Relaxed structures: Cu2ZnSnS4

In Cu2ZnSnS4, one Sn atom in 5 was replaced by Co, Ni or Mo. All runs used one cell of 40 atoms, in which the atoms and the lattice relaxed.

Co substituting for Sn in Cu2ZnSnS4 (I-4), 1 in 5, spin-polarized, relaxed in r2SCAN:
{"group": "I-4", "cell": {"a": 12.02, "c": 10.769}, "sites": [["Co", "2c", 0, 0.5, 0.25], ["Cu", "2b", 0, 0, 0.5], ["Cu", "2d", 0, 0.5, 0.75], ["Cu", "8g", 0.0955, 0.3004, 0.0063], ["Cu", "8g", 0.0988, 0.7943, 0.2464], ["S", "8g", 0.0422, 0.1505, 0.3785], ["S", "8g", 0.0459, 0.6471, 0.1307], ["S", "8g", 0.0503, 0.6419, 0.6191], ["S", "8g", 0.0599, 0.1505, 0.8801], ["S", "8g", 0.2432, 0.7518, 0.3798], ["Sn", "8g", 0.0991, 0.7992, 0.7499], ["Zn", "2a", 0, 0, 0], ["Zn", "8g", 0.1011, 0.3067, 0.4933]]}

Co substituting for Sn in Cu2ZnSnS4 (I-4), 1 in 5, spin-polarized, relaxed in PBEsol:
{"group": "I-4", "cell": {"a": 11.901, "c": 10.675}, "sites": [["Co", "2c", 0, 0.5, 0.25], ["Cu", "2b", 0, 0, 0.5], ["Cu", "2d", 0, 0.5, 0.75], ["Cu", "8g", 0.0948, 0.3013, 0.0083], ["Cu", "8g", 0.0992, 0.7944, 0.246], ["S", "8g", 0.04, 0.1505, 0.3786], ["S", "8g", 0.0441, 0.6438, 0.1355], ["S", "8g", 0.0501, 0.6394, 0.6172], ["S", "8g", 0.0631, 0.1514, 0.8825], ["S", "8g", 0.2421, 0.7519, 0.3806], ["Sn", "8g", 0.0978, 0.7989, 0.7497], ["Zn", "2a", 0, 0, 0], ["Zn", "8g", 0.1013, 0.3068, 0.4923]]}

Co substituting for Sn in Cu2ZnSnS4 (I-4), 1 in 5, spin-polarized, relaxed in r2SCAN+rVV10:
{"group": "I-4", "cell": {"a": 11.965, "c": 10.724}, "sites": [["Co", "2c", 0, 0.5, 0.25], ["Cu", "2b", 0, 0, 0.5], ["Cu", "2d", 0, 0.5, 0.75], ["Cu", "8g", 0.0956, 0.3004, 0.0064], ["Cu", "8g", 0.0989, 0.7945, 0.2465], ["S", "8g", 0.0419, 0.1506, 0.3786], ["S", "8g", 0.0457, 0.6471, 0.131], ["S", "8g", 0.0503, 0.6415, 0.6188], ["S", "8g", 0.0604, 0.1505, 0.8803], ["S", "8g", 0.2429, 0.752, 0.3801], ["Sn", "8g", 0.0991, 0.7992, 0.7499], ["Zn", "2a", 0, 0, 0], ["Zn", "8g", 0.1011, 0.3068, 0.4932]]}

Ni substituting for Sn in Cu2ZnSnS4 (I-4), 1 in 5, spin-polarized, relaxed in r2SCAN:
{"group": "I-4", "cell": {"a": 12.023, "c": 10.739}, "sites": [["Cu", "2b", 0, 0, 0.5], ["Cu", "2d", 0, 0.5, 0.75], ["Cu", "8g", 0.0948, 0.3006, 0.0073], ["Cu", "8g", 0.0991, 0.7946, 0.2465], ["Ni", "2c", 0, 0.5, 0.25], ["S", "8g", 0.0424, 0.1505, 0.3784], ["S", "8g", 0.0454, 0.6464, 0.1326], ["S", "8g", 0.0502, 0.6415, 0.6185], ["S", "8g", 0.0599, 0.1508, 0.8804], ["S", "8g", 0.2438, 0.7521, 0.3802], ["Sn", "8g", 0.0988, 0.7989, 0.7496], ["Zn", "2a", 0, 0, 0], ["Zn", "8g", 0.101, 0.307, 0.4925]]}

Ni substituting for Sn in Cu2ZnSnS4 (I-4), 1 in 5, spin-polarized, relaxed in PBEsol:
{"group": "I-4", "cell": {"a": 11.925, "c": 10.655}, "sites": [["Cu", "2b", 0, 0, 0.5], ["Cu", "2d", 0, 0.5, 0.75], ["Cu", "8g", 0.0948, 0.3007, 0.008], ["Cu", "8g", 0.0993, 0.7951, 0.2466], ["Ni", "2c", 0, 0.5, 0.25], ["S", "8g", 0.0404, 0.1505, 0.379], ["S", "8g", 0.0445, 0.6461, 0.1348], ["S", "8g", 0.0502, 0.6392, 0.6169], ["S", "8g", 0.0624, 0.1513, 0.8819], ["S", "8g", 0.2418, 0.7521, 0.3809], ["Sn", "8g", 0.0984, 0.7985, 0.7495], ["Zn", "2a", 0, 0, 0], ["Zn", "8g", 0.1015, 0.3075, 0.4918]]}

Ni substituting for Sn in Cu2ZnSnS4 (I-4), 1 in 5, spin-polarized, relaxed in r2SCAN+rVV10:
{"group": "I-4", "cell": {"a": 11.97, "c": 10.694}, "sites": [["Cu", "2b", 0, 0, 0.5], ["Cu", "2d", 0, 0.5, 0.75], ["Cu", "8g", 0.0949, 0.3005, 0.0073], ["Cu", "8g", 0.0993, 0.7948, 0.2467], ["Ni", "2c", 0, 0.5, 0.25], ["S", "8g", 0.042, 0.1505, 0.3785], ["S", "8g", 0.0453, 0.6466, 0.1328], ["S", "8g", 0.0502, 0.6412, 0.6182], ["S", "8g", 0.0604, 0.1508, 0.8806], ["S", "8g", 0.2435, 0.7522, 0.3804], ["Sn", "8g", 0.0988, 0.7988, 0.7496], ["Zn", "2a", 0, 0, 0], ["Zn", "8g", 0.101, 0.3071, 0.4924]]}

Mo substituting for Sn in Cu2ZnSnS4 (I-4), 1 in 5, spin-polarized, relaxed in r2SCAN:
{"group": "I-4", "cell": {"a": 12.061, "c": 10.791}, "sites": [["Cu", "2b", 0, 0, 0.5], ["Cu", "2d", 0, 0.5, 0.75], ["Cu", "8g", 0.0974, 0.3013, 0.0039], ["Cu", "8g", 0.0991, 0.7976, 0.2478], ["Mo", "2c", 0, 0.5, 0.25], ["S", "8g", 0.0426, 0.1501, 0.3784], ["S", "8g", 0.0487, 0.6504, 0.1269], ["S", "8g", 0.0495, 0.6424, 0.6199], ["S", "8g", 0.0588, 0.1506, 0.8805], ["S", "8g", 0.2432, 0.7505, 0.3788], ["Sn", "8g", 0.0988, 0.7996, 0.7499], ["Zn", "2a", 0, 0, 0], ["Zn", "8g", 0.1009, 0.3013, 0.4981]]}

Mo substituting for Sn in Cu2ZnSnS4 (I-4), 1 in 5, spin-polarized, relaxed in PBEsol:
{"group": "I-4", "cell": {"a": 11.966, "c": 10.72}, "sites": [["Cu", "2b", 0, 0, 0.5], ["Cu", "2d", 0, 0.5, 0.75], ["Cu", "8g", 0.0978, 0.3014, 0.0041], ["Cu", "8g", 0.0991, 0.7976, 0.2478], ["Mo", "2c", 0, 0.5, 0.25], ["S", "8g", 0.0405, 0.1501, 0.3791], ["S", "8g", 0.048, 0.6506, 0.1275], ["S", "8g", 0.0495, 0.6402, 0.6188], ["S", "8g", 0.0612, 0.1508, 0.8818], ["S", "8g", 0.2413, 0.7505, 0.3794], ["Sn", "8g", 0.0984, 0.7995, 0.7499], ["Zn", "2a", 0, 0, 0], ["Zn", "8g", 0.1011, 0.3014, 0.4979]]}

Mo substituting for Sn in Cu2ZnSnS4 (I-4), 1 in 5, spin-polarized, relaxed in r2SCAN+rVV10:
{"group": "I-4", "cell": {"a": 12.01, "c": 10.749}, "sites": [["Cu", "2b", 0, 0, 0.5], ["Cu", "2d", 0, 0.5, 0.75], ["Cu", "8g", 0.0974, 0.3013, 0.0039], ["Cu", "8g", 0.0991, 0.7977, 0.2478], ["Mo", "2c", 0, 0.5, 0.25], ["S", "8g", 0.0422, 0.1502, 0.3786], ["S", "8g", 0.0488, 0.6508, 0.1267], ["S", "8g", 0.0494, 0.642, 0.6197], ["S", "8g", 0.0591, 0.1506, 0.8808], ["S", "8g", 0.2428, 0.7506, 0.3789], ["Sn", "8g", 0.0988, 0.7996, 0.7499], ["Zn", "2a", 0, 0, 0], ["Zn", "8g", 0.101, 0.3012, 0.4981]]}
